Magnetic moments of Ca2Co12As7 (P-3)

The starting structure is that of Ca2Ir12P7 (P-3), with Ir replaced by Co, and P replaced by As.

Method
VASP relaxed the atoms and the lattice in PBE, with PBE PAW potentials (Ca_pv, Co, As), a 520 eV cutoff, Gaussian smearing of 0.1 eV and 3×3×7 k-points along the computed cell's own vectors. The spins are collinear and spin–orbit coupling is left out, so no moment has an orbital part. An atom's moment is the part within a sphere round it, so the atoms' moments needn't add up to the cell's. In a test, a search of spin orders like the one below ended with antiparallel spins for three in four known antiferromagnets, and with parallel ones for seven in eight ferromagnets.

Computing times, on virtual CPUs of a shared server
Method | k-points | Work | Runs | Total CPU time
PBE (VASP) | 3×3×7 | 1 cell of 21 atoms, relaxed | 4 | 2.9 h
A total includes any relaxation, mostly from another method's geometry, and further runs for band edges, spin states, other properties or references, whose cells and meshes can differ.

A machine-learned potential finds that the relaxed structure, once disturbed, distorts and gains about 11 meV per atom or more. The PBE formation energy is against the pure elements, each relaxed by the same method, and has no fitted corrections. In a test on known compounds, such values lay typically 0.05 eV per atom from measured enthalpies, and over 0.18 in one case of ten. It doesn't show whether the crystal is stable against other compounds.

Structure
The crystal is trigonal, P-3 (No. 147), with a = 9.417 Å, c = 3.696 Å. These and the sites are of the conventional cell, and the computed one has 21 atoms.

Element | Site | Position | Spin moment in PBE (μB)
Ca | 2d | 2/3, 1/3, 0.2512 | −0.02
Co | 6g | 0.2609, 0.1150, 0.2520 | 0.37
Co | 6g | 0.0535, 0.6194, 0.2491 | 0.16
As | 1b | 0, 0, 1/2 | −0.02
As | 6g | 0.1159, 0.4069, 0.2484 | −0.01

Results
Net spin moment of the 21-atom cell: PBE gives 2.97 μB
Formation energy: PBE gives −0.375 eV/atom
Volume: PBE gives 13.52 Å³ per atom

In PBE the state given has parallel spins, and no gap or one of under 0.1 eV. Its spins started with sizes of 2.5 μB on Co. The crystal was first relaxed from a start with parallel spins, and two other patterns of signs were then tried at that geometry. The first state is the one given. The nearest other had no atom with a moment of 0.1 μB or more, with a net moment of 0.00 μB for this cell, and lay 6 meV per atom of Co above it. So small a difference leaves the true order open. The relaxation kept the symmetry of the atoms and their starting spins. Any distortions of under 0.02 Å were then averaged out.